Relaxed structures: Sc3Sb2Te

In Sc3Sb2Te, one Sb atom in 10 was replaced by Mn, As or Sn. All runs used one cell of 30 atoms, in which the atoms and the lattice relaxed.

Sc3Sb2Te (C2/m), relaxed in PBEsol:
{"group": "C2/m", "cell": {"a": 7.101, "b": 12.323, "c": 4.102, "beta": 125.22}, "sites": [["Sb", "4h", 0, 0.165, 0.5], ["Sc", "2a", 0, 0, 0], ["Sc", "4g", 0, 0.328, 0], ["Te", "2d", 0, 0.5, 0.5]]}

Sc3Sb2Te (C2/m), relaxed in HSE06:
{"group": "C2/m", "cell": {"a": 7.172, "b": 12.444, "c": 4.144, "beta": 125.26}, "sites": [["Sb", "4h", 0, 0.1646, 0.5], ["Sc", "2a", 0, 0, 0], ["Sc", "4g", 0, 0.3266, 0], ["Te", "2d", 0, 0.5, 0.5]]}

Sc3Sb2Te (C2/m), relaxed in HSEsol:
{"group": "C2/m", "cell": {"a": 7.105, "b": 12.324, "c": 4.105, "beta": 125.25}, "sites": [["Sb", "4h", 0, 0.1647, 0.5], ["Sc", "2a", 0, 0, 0], ["Sc", "4g", 0, 0.3271, 0], ["Te", "2d", 0, 0.5, 0.5]]}

Mn substituting for Sb in Sc3Sb2Te (C2/m), 1 in 10, relaxed in r2SCAN:
30
Lattice="-6.216 -2.9244 -6.2249 -6.216 -2.9244 6.2249 -8.2998 5.8739 0" pbc="T T T"
Sb -12.461 2.909 -4.166
Sb -8.305 -2.919 -4.148
Sc -12.386 -0.178 -4.085
Sc -8.356 0.026 -4.061
Sc -10.806 -2.912 -2.563
Sc -10.369 2.944 -2.165
Sb -6.22 0.008 -2.064
Sc -14.52 2.941 -2.127
Sb -14.509 0.016 -2.042
Sb -10.3 0.004 -1.976
Te -12.435 -2.917 0.014
Te -8.332 -2.928 -0.04
Sc -16.585 0.02 0.028
Sc -12.415 0.022 -0.014
Sc -0.025 -0.007 -0.014
Te -12.426 2.945 0.001
Te -8.313 2.944 0.001
Sc -7.997 -0.003 0.291
Sc -4.442 0.018 0.291
Sc -6.269 -2.731 2.14
Sb -10.35 0.009 2.077
Mn -6.22 0.008 2.074
Sb -14.494 0.056 2.059
Sc -10.299 -2.935 2.164
Sc -10.369 2.944 2.175
Sc -7.849 0.002 3.662
Sc -12.435 0.023 4.098
Sb -8.355 -2.913 4.249
Sb -12.446 2.949 4.183
Te -10.323 0.018 6.185

Mn substituting for Sb in Sc3Sb2Te (C2/m), 1 in 10, relaxed in PBEsol:
30
Lattice="-6.1277 -2.8798 -6.1264 -6.1277 -2.8798 6.1264 -8.1825 5.7858 0" pbc="T T T"
Sb -8.18 -2.866 -4.068
Sb -12.273 2.833 -4.094
Sc -12.188 -0.192 -4.033
Sc -8.234 0.042 -4.014
Sc -10.623 -2.868 -2.474
Sc -14.299 2.902 -2.069
Sc -10.223 2.901 -2.1
Sb -14.293 0.012 -2.019
Sb -6.131 0.008 -2.032
Sb -10.143 0.001 -1.928
Te -8.26 -2.879 -0.086
Te -12.259 -2.872 0.025
Sc -16.35 0.021 0.022
Sc -12.251 0.021 -0.002
Sc -0.011 -0.005 -0.002
Te -12.259 2.906 0.018
Te -8.186 2.895 0.018
Sc -7.94 -0.004 0.248
Sc -4.323 0.02 0.248
Mn -6.131 0.008 1.991
Sb -14.299 0.088 2.032
Sc -10.156 -2.906 2.113
Sc -6.202 -2.672 2.094
Sb -10.21 0.002 2.058
Sc -10.223 2.901 2.121
Sc -7.767 0.004 3.653
Sc -12.274 0.019 4.057
Sb -12.28 2.909 4.108
Sb -8.248 -2.865 4.198
Te -10.131 0.015 6.041

Mn substituting for Sb in Sc3Sb2Te (C2/m), 1 in 10, relaxed in HSE06:
30
Lattice="-6.1976 -2.9123 -6.2052 -6.1976 -2.9123 6.2052 -8.2779 5.8553 0" pbc="T T T"
Sb -12.43 2.896 -4.158
Sb -8.28 -2.906 -4.135
Sc -12.342 -0.189 -4.078
Sc -8.338 0.03 -4.046
Sc -10.777 -2.898 -2.551
Sc -10.341 2.937 -2.168
Sb -6.202 0.009 -2.061
Sc -14.48 2.934 -2.117
Sb -14.467 0.02 -2.035
Sb -10.261 0.006 -1.957
Te -8.325 -2.914 -0.057
Te -12.4 -2.903 0.025
Sc -16.539 0.024 0.028
Sc -12.378 0.029 -0.018
Sc -0.026 -0.01 -0.018
Te -12.386 2.941 -0.004
Te -8.296 2.933 -0.004
Sc -7.948 -0.003 0.315
Sc -4.456 0.021 0.315
Mn -6.202 0.009 2.05
Sb -14.449 0.065 2.047
Sc -6.26 -2.705 2.127
Sb -10.321 0.012 2.07
Sc -10.264 -2.924 2.159
Sc -10.341 2.937 2.168
Sc -7.824 0.004 3.654
Sc -12.399 0.027 4.088
Sb -8.34 -2.9 4.248
Sb -12.413 2.942 4.171
Te -10.277 0.02 6.148

Mn substituting for Sb in Sc3Sb2Te (C2/m), 1 in 10, relaxed in HSEsol:
30
Lattice="-6.1385 -2.8863 -6.14 -6.1385 -2.8863 6.14 -8.1967 5.798 0" pbc="T T T"
Sb -8.204 -2.879 -4.091
Sb -12.307 2.864 -4.113
Sc -12.219 -0.171 -4.035
Sc -8.255 0.028 -4.012
Sc -10.68 -2.874 -2.528
Sc -14.339 2.903 -2.089
Sc -10.24 2.907 -2.134
Sb -14.326 0.014 -2.016
Sb -6.142 0.008 -2.041
Sb -10.156 0.002 -1.933
Te -8.254 -2.886 -0.066
Te -12.281 -2.879 0.02
Sc -16.379 0.02 0.025
Sc -12.259 0.026 -0.015
Sc -0.025 -0.01 -0.015
Te -12.271 2.913 0.001
Te -8.21 2.9 0.001
Sc -7.87 -0.004 0.309
Sc -4.415 0.02 0.309
Sb -10.218 0.008 2.049
Mn -6.142 0.008 2.046
Sb -14.312 0.063 2.027
Sc -10.168 -2.899 2.128
Sc -6.204 -2.7 2.105
Sc -10.24 2.907 2.138
Sc -7.742 0.003 3.612
Sc -12.28 0.024 4.051
Sb -12.294 2.913 4.124
Sb -8.266 -2.873 4.207
Te -10.169 0.015 6.074

As substituting for Sb in Sc3Sb2Te (C2/m), 1 in 10, relaxed in r2SCAN:
30
Lattice="-6.2118 -2.9245 -6.2214 -6.2118 -2.9245 6.2214 -8.2845 5.8536 0" pbc="T T T"
Sb -8.289 -2.915 -4.168
Sb -12.425 2.877 -4.171
Sc -12.386 -0.136 -4.066
Sc -8.303 0.023 -4.061
Sc -10.467 -2.919 -2.263
Sc -14.495 2.926 -2.154
Sc -10.355 2.928 -2.16
Sb -14.485 -0.004 -2.061
Sb -6.212 0.001 -2.053
Sb -10.32 0.001 -2.012
Te -12.424 -2.923 0.002
Te -8.314 -2.922 -0.031
Sc -16.566 0.004 0
Sc -12.423 0 -0.005
Te -12.437 2.932 0.009
Te -8.273 2.924 0.009
Sc -8.179 -0.002 0.102
Sc -4.246 0.005 0.102
As -6.212 0.001 2.049
Sb -10.347 -0.007 2.053
Sb -14.496 0.055 2.05
Sc -10.334 -2.945 2.161
Sc -6.251 -2.786 2.155
Sc -10.355 2.928 2.155
Sc -8.17 -0.002 3.959
Sc -12.426 0.005 4.067
Sb -8.317 -2.922 4.209
Sb -12.436 2.936 4.16
Sc -6.214 -2.922 6.217
Te -10.323 0.001 6.19

As substituting for Sb in Sc3Sb2Te (C2/m), 1 in 10, relaxed in PBEsol:
30
Lattice="-6.1244 -2.8824 -6.1355 -6.1244 -2.8824 6.1355 -8.173 5.7798 0" pbc="T T T"
Sb -8.169 -2.868 -4.107
Sb -12.252 2.834 -4.11
Sc -12.203 -0.134 -4.027
Sc -8.188 0.034 -4.023
Sc -10.321 -2.876 -2.216
Sc -14.294 2.897 -2.105
Sc -10.213 2.894 -2.108
Sb -14.283 0.006 -2.04
Sb -10.169 0.007 -1.979
Sb -6.127 0.004 -2.03
Te -12.251 -2.878 0.005
Te -8.208 -2.88 -0.043
Sc -16.337 0.012 -0.004
Sc -12.253 0.005 -0.005
Te -12.268 2.897 0.012
Te -8.158 2.892 0.012
Sc -8.063 0.004 0.105
Sc -4.19 0.005 0.105
Sb -10.208 -0.005 2.029
As -6.127 0.004 2.024
Sb -14.299 0.072 2.025
Sc -10.19 -2.907 2.112
Sc -6.175 -2.739 2.108
Sc -10.213 2.894 2.106
Sc -8.056 0.003 3.92
Sc -12.257 0.01 4.031
Sb -12.267 2.9 4.095
Sb -8.208 -2.88 4.156
Sc -6.124 -2.879 6.13
Te -10.169 0.006 6.093

As substituting for Sb in Sc3Sb2Te (C2/m), 1 in 10, relaxed in HSE06:
30
Lattice="-6.1875 -2.9129 -6.1962 -6.1875 -2.9129 6.1962 -8.2527 5.8315 0" pbc="T T T"
Sb -8.256 -2.902 -4.153
Sb -12.377 2.862 -4.156
Sc -12.334 -0.139 -4.05
Sc -8.273 0.027 -4.047
Sc -10.426 -2.905 -2.251
Sb -14.429 -0.004 -2.053
Sc -14.439 2.915 -2.143
Sc -10.315 2.917 -2.149
Sb -10.277 0.003 -1.998
Sb -6.188 0.002 -2.046
Te -12.376 -2.911 0.004
Te -8.284 -2.912 -0.035
Sc -16.502 0.005 -0.001
Sc -12.376 0.001 -0.005
Te -12.389 2.922 0.009
Te -8.24 2.913 0.009
Sc -8.146 -0.004 0.102
Sc -4.231 0.007 0.102
Sb -10.308 -0.008 2.043
As -6.188 0.002 2.039
Sb -14.44 0.06 2.04
Sc -10.291 -2.936 2.15
Sc -6.23 -2.77 2.146
Sc -10.315 2.917 2.143
Sc -8.138 -0.004 3.945
Sc -12.378 0.007 4.053
Sb -12.388 2.926 4.144
Sb -8.287 -2.912 4.198
Sc -6.188 -2.911 6.191
Te -10.28 0.003 6.161

As substituting for Sb in Sc3Sb2Te (C2/m), 1 in 10, relaxed in HSEsol:
30
Lattice="-6.1295 -2.8862 -6.1361 -6.1295 -2.8862 6.1361 -8.1749 5.7772 0" pbc="T T T"
Sb -8.178 -2.875 -4.111
Sb -12.259 2.834 -4.114
Sc -12.216 -0.137 -4.018
Sc -8.194 0.027 -4.015
Sc -10.326 -2.881 -2.221
Sc -14.302 2.889 -2.115
Sc -10.218 2.89 -2.12
Sb -14.293 -0.003 -2.035
Sb -10.179 0.002 -1.979
Sb -6.13 0.001 -2.028
Te -12.26 -2.885 0.004
Te -8.209 -2.885 -0.038
Sc -16.347 0.004 -0.003
Sc -12.26 0 -0.005
Te -12.273 2.893 0.01
Te -8.162 2.887 0.01
Sc -8.07 -0.002 0.101
Sc -4.191 0.005 0.101
Sb -10.212 -0.009 2.025
As -6.13 0.001 2.022
Sb -14.305 0.06 2.022
Sc -10.195 -2.91 2.122
Sc -6.174 -2.746 2.118
Sc -10.218 2.89 2.116
Sc -8.064 -0.002 3.915
Sc -12.262 0.005 4.021
Sb -12.272 2.897 4.101
Sb -8.211 -2.885 4.157
Sc -6.13 -2.883 6.131
Te -10.181 0.002 6.099

Sn substituting for Sb in Sc3Sb2Te (C2/m), 1 in 10, relaxed in r2SCAN:
30
Lattice="-6.2423 -2.9402 -6.25 -6.2423 -2.9402 6.25 -8.3228 5.8801 0" pbc="T T T"
Sb -8.321 -2.94 -4.188
Sb -12.483 2.933 -4.191
Sc -12.479 -0.028 -4.091
Sc -8.321 0.001 -4.08
Sc -10.423 -2.94 -2.177
Sc -14.566 2.938 -2.17
Sc -10.404 2.94 -2.167
Sb -14.562 0.003 -2.061
Sb -10.398 0.002 -2.055
Sb -6.242 0 -2.06
Te -12.484 -2.94 0.007
Te -8.331 -2.943 -0.006
Sc -16.646 0 -0.003
Sc -12.482 0.004 0.001
Sc -8.308 0 0.017
Sc -4.176 0 0.017
Te -12.483 2.938 -0.001
Te -8.325 2.942 -0.001
Sc -8.325 5.876 0.001
Sb -14.566 0.007 2.059
Sb -10.405 0 2.062
Sn -6.242 0 2.059
Sc -10.406 -2.941 2.17
Sc -6.248 -2.912 2.159
Sc -10.404 2.94 2.172
Sc -12.484 0.001 4.08
Sc -8.304 -0.001 4.073
Sb -8.329 -2.943 4.195
Sb -12.487 2.937 4.189
Te -10.396 0.002 6.244

Sn substituting for Sb in Sc3Sb2Te (C2/m), 1 in 10, relaxed in PBEsol:
30
Lattice="-6.1596 -2.8998 -6.1585 -6.1596 -2.8998 6.1585 -8.2149 5.8041 0" pbc="T T T"
Sb -8.213 -2.899 -4.123
Sb -12.319 2.898 -4.126
Sc -12.315 -0.015 -4.049
Sc -8.209 0.003 -4.04
Sc -10.279 -2.899 -2.12
Sc -6.161 -2.901 -2.12
Sc -10.268 2.903 -2.114
Sb -14.369 0.005 -2.036
Sb -10.262 0.004 -2.031
Sb -6.16 0.001 -2.032
Te -12.32 -2.898 0.004
Te -8.22 -2.9 -0.005
Sc -16.427 0.004 -0.006
Sc -12.318 0.006 0.002
Sc -8.206 0.002 0.01
Sc -4.115 0.001 0.01
Te -12.321 2.903 0
Te -8.214 2.903 0
Sc -8.218 5.8 0.002
Sb -14.376 0.009 2.033
Sb -10.267 0.002 2.036
Sn -6.16 0.001 2.033
Sc -10.271 -2.9 2.119
Sc -6.165 -2.882 2.109
Sc -10.268 2.903 2.121
Sc -12.319 0.004 4.038
Sc -8.201 0.002 4.038
Sb -8.218 -2.901 4.128
Sb -12.326 2.902 4.123
Te -10.26 0.003 6.154

Sn substituting for Sb in Sc3Sb2Te (C2/m), 1 in 10, relaxed in HSE06:
30
Lattice="-6.2247 -2.9293 -6.2232 -6.2247 -2.9293 6.2232 -8.2997 5.859 0" pbc="T T T"
Sb -8.296 -2.929 -4.172
Sb -12.448 2.921 -4.175
Sc -12.442 -0.03 -4.074
Sc -8.297 0.001 -4.063
Sc -10.395 -2.929 -2.169
Sc -6.225 -2.93 -2.159
Sc -10.375 2.93 -2.157
Sb -14.522 0.004 -2.051
Sb -6.225 0 -2.05
Sb -10.367 0.003 -2.044
Te -12.449 -2.929 0.008
Te -8.31 -2.933 -0.008
Sc -16.599 0 -0.004
Sc -12.447 0.004 0
Sc -8.284 0.001 0.019
Sc -4.165 -0.001 0.019
Te -12.447 2.926 -0.001
Te -8.302 2.933 -0.001
Sc -8.302 5.856 0
Sb -14.526 0.009 2.049
Sn -6.225 0 2.048
Sc -6.232 -2.9 2.149
Sb -10.379 0 2.052
Sc -10.377 -2.93 2.16
Sc -10.375 2.93 2.161
Sc -12.449 0.001 4.064
Sc -8.279 0 4.054
Sb -8.307 -2.933 4.18
Sb -12.452 2.926 4.173
Te -10.364 0.004 6.215

Sn substituting for Sb in Sc3Sb2Te (C2/m), 1 in 10, relaxed in HSEsol:
30
Lattice="-6.1632 -2.9017 -6.1654 -6.1632 -2.9017 6.1654 -8.2181 5.8046 0" pbc="T T T"
Sb -8.215 -2.901 -4.131
Sb -12.325 2.895 -4.134
Sc -12.319 -0.027 -4.043
Sc -8.215 0.001 -4.032
Sc -10.291 -2.902 -2.141
Sc -6.164 -2.903 -2.133
Sc -10.272 2.903 -2.129
Sb -14.378 0.004 -2.034
Sb -10.265 0.003 -2.026
Sb -6.163 0 -2.033
Te -12.327 -2.901 0.007
Te -8.228 -2.904 -0.008
Sc -16.436 0.001 -0.005
Sc -12.324 0.004 0
Sc -8.204 0.001 0.017
Sc -4.123 0 0.017
Te -12.325 2.9 0
Te -8.22 2.905 0
Sc -8.221 5.801 0
Sb -14.383 0.009 2.031
Sb -10.275 0 2.034
Sn -6.163 0 2.031
Sc -10.275 -2.902 2.133
Sc -6.171 -2.874 2.123
Sc -10.272 2.903 2.134
Sc -12.326 0.002 4.033
Sc -8.199 0.001 4.024
Sb -8.225 -2.904 4.139
Sb -12.33 2.899 4.132
Te -10.262 0.003 6.158
